Relaxed structures: Mg3Hg4Se2Te5

Hydrostatic pressure was applied to Mg3Hg4Se2Te5. The atoms and the lattice relaxed at each pressure.

Mg3Hg4Se2Te5 (R3m), at 2 GPa, relaxed in HSE06 (VASP):
{"group": "R3m", "cell": {"a": 4.461, "c": 75.857}, "sites": [["Hg", "3a", 0, 0, 0.0024], ["Hg", "3a", 0, 0, 0.2855], ["Hg", "3a", 0, 0, 0.428], ["Hg", "3a", 0, 0, 0.5686], ["Mg", "3a", 0, 0, 0.1446], ["Mg", "3a", 0, 0, 0.7191], ["Mg", "3a", 0, 0, 0.8528], ["Se", "3a", 0, 0, 0.393], ["Se", "3a", 0, 0, 0.8192], ["Te", "3a", 0, 0, 0.1082], ["Te", "3a", 0, 0, 0.2487], ["Te", "3a", 0, 0, 0.5316], ["Te", "3a", 0, 0, 0.6826], ["Te", "3a", 0, 0, 0.9656]]}

Mg3Hg4Se2Te5 (R3m), at 2 GPa, relaxed in PBEsol (VASP):
{"group": "R3m", "cell": {"a": 4.445, "c": 75.166}, "sites": [["Hg", "3a", 0, 0, 0.0026], ["Hg", "3a", 0, 0, 0.2857], ["Hg", "3a", 0, 0, 0.4279], ["Hg", "3a", 0, 0, 0.5687], ["Mg", "3a", 0, 0, 0.1447], ["Mg", "3a", 0, 0, 0.7195], ["Mg", "3a", 0, 0, 0.8527], ["Se", "3a", 0, 0, 0.3927], ["Se", "3a", 0, 0, 0.8188], ["Te", "3a", 0, 0, 0.108], ["Te", "3a", 0, 0, 0.2488], ["Te", "3a", 0, 0, 0.5316], ["Te", "3a", 0, 0, 0.6827], ["Te", "3a", 0, 0, 0.9658]]}

Mg3Hg4Se2Te5 (R3m), at 2 GPa, relaxed in r2SCAN (VASP):
{"group": "R3m", "cell": {"a": 4.461, "c": 75.996}, "sites": [["Hg", "3a", 0, 0, 0.4316], ["Hg", "3a", 0, 0, 0.572], ["Hg", "3a", 0, 0, 0.7145], ["Hg", "3a", 0, 0, 0.9975], ["Mg", "3a", 0, 0, 0.1473], ["Mg", "3a", 0, 0, 0.2808], ["Mg", "3a", 0, 0, 0.8554], ["Se", "3a", 0, 0, 0.1809], ["Se", "3a", 0, 0, 0.607], ["Te", "3a", 0, 0, 0.0342], ["Te", "3a", 0, 0, 0.3172], ["Te", "3a", 0, 0, 0.4686], ["Te", "3a", 0, 0, 0.7513], ["Te", "3a", 0, 0, 0.8917]]}

Mg3Hg4Se2Te5 (R3m), at 4 GPa, relaxed in HSE06 (VASP):
{"group": "R3m", "cell": {"a": 4.41, "c": 74.78}, "sites": [["Hg", "3a", 0, 0, 0.0026], ["Hg", "3a", 0, 0, 0.2855], ["Hg", "3a", 0, 0, 0.428], ["Hg", "3a", 0, 0, 0.5683], ["Mg", "3a", 0, 0, 0.1448], ["Mg", "3a", 0, 0, 0.7195], ["Mg", "3a", 0, 0, 0.8525], ["Se", "3a", 0, 0, 0.3929], ["Se", "3a", 0, 0, 0.8188], ["Te", "3a", 0, 0, 0.1084], ["Te", "3a", 0, 0, 0.2486], ["Te", "3a", 0, 0, 0.5313], ["Te", "3a", 0, 0, 0.6829], ["Te", "3a", 0, 0, 0.9658]]}

Mg3Hg4Se2Te5 (R3m), at 4 GPa, relaxed in PBEsol (VASP):
{"group": "R3m", "cell": {"a": 4.397, "c": 73.944}, "sites": [["Hg", "3a", 0, 0, 0.003], ["Hg", "3a", 0, 0, 0.2857], ["Hg", "3a", 0, 0, 0.4278], ["Hg", "3a", 0, 0, 0.5684], ["Mg", "3a", 0, 0, 0.1449], ["Mg", "3a", 0, 0, 0.7201], ["Mg", "3a", 0, 0, 0.8523], ["Se", "3a", 0, 0, 0.3924], ["Se", "3a", 0, 0, 0.8183], ["Te", "3a", 0, 0, 0.1081], ["Te", "3a", 0, 0, 0.2487], ["Te", "3a", 0, 0, 0.5312], ["Te", "3a", 0, 0, 0.6832], ["Te", "3a", 0, 0, 0.9659]]}

Mg3Hg4Se2Te5 (R3m), at 4 GPa, relaxed in r2SCAN (VASP):
{"group": "R3m", "cell": {"a": 4.41, "c": 74.939}, "sites": [["Hg", "3a", 0, 0, 0.0027], ["Hg", "3a", 0, 0, 0.2855], ["Hg", "3a", 0, 0, 0.4279], ["Hg", "3a", 0, 0, 0.5682], ["Mg", "3a", 0, 0, 0.1448], ["Mg", "3a", 0, 0, 0.7196], ["Mg", "3a", 0, 0, 0.8525], ["Se", "3a", 0, 0, 0.3927], ["Se", "3a", 0, 0, 0.8188], ["Te", "3a", 0, 0, 0.1084], ["Te", "3a", 0, 0, 0.2486], ["Te", "3a", 0, 0, 0.5311], ["Te", "3a", 0, 0, 0.6832], ["Te", "3a", 0, 0, 0.9659]]}

Mg3Hg4Se2Te5 (R3m), at 6 GPa, relaxed in HSE06 (VASP):
{"group": "R3m", "cell": {"a": 4.368, "c": 73.791}, "sites": [["Hg", "3a", 0, 0, 0.4319], ["Hg", "3a", 0, 0, 0.5721], ["Hg", "3a", 0, 0, 0.7144], ["Hg", "3a", 0, 0, 0.9971], ["Mg", "3a", 0, 0, 0.1477], ["Mg", "3a", 0, 0, 0.28], ["Mg", "3a", 0, 0, 0.855], ["Se", "3a", 0, 0, 0.1815], ["Se", "3a", 0, 0, 0.6074], ["Te", "3a", 0, 0, 0.0341], ["Te", "3a", 0, 0, 0.3167], ["Te", "3a", 0, 0, 0.469], ["Te", "3a", 0, 0, 0.7515], ["Te", "3a", 0, 0, 0.8916]]}

Mg3Hg4Se2Te5 (R3m), at 6 GPa, relaxed in PBEsol (VASP):
{"group": "R3m", "cell": {"a": 4.363, "c": 72.571}, "sites": [["Hg", "3a", 0, 0, 0.0035], ["Hg", "3a", 0, 0, 0.2859], ["Hg", "3a", 0, 0, 0.4277], ["Hg", "3a", 0, 0, 0.5682], ["Mg", "3a", 0, 0, 0.1453], ["Mg", "3a", 0, 0, 0.7211], ["Mg", "3a", 0, 0, 0.8519], ["Se", "3a", 0, 0, 0.3918], ["Se", "3a", 0, 0, 0.8175], ["Te", "3a", 0, 0, 0.1081], ["Te", "3a", 0, 0, 0.2485], ["Te", "3a", 0, 0, 0.5305], ["Te", "3a", 0, 0, 0.6838], ["Te", "3a", 0, 0, 0.9661]]}

Mg3Hg4Se2Te5 (R3m), at 6 GPa, relaxed in r2SCAN (VASP):
{"group": "R3m", "cell": {"a": 4.367, "c": 73.983}, "sites": [["Hg", "3a", 0, 0, 0.0029], ["Hg", "3a", 0, 0, 0.2855], ["Hg", "3a", 0, 0, 0.4278], ["Hg", "3a", 0, 0, 0.568], ["Mg", "3a", 0, 0, 0.145], ["Mg", "3a", 0, 0, 0.7201], ["Mg", "3a", 0, 0, 0.8522], ["Se", "3a", 0, 0, 0.3925], ["Se", "3a", 0, 0, 0.8185], ["Te", "3a", 0, 0, 0.1085], ["Te", "3a", 0, 0, 0.2486], ["Te", "3a", 0, 0, 0.5308], ["Te", "3a", 0, 0, 0.6835], ["Te", "3a", 0, 0, 0.9661]]}
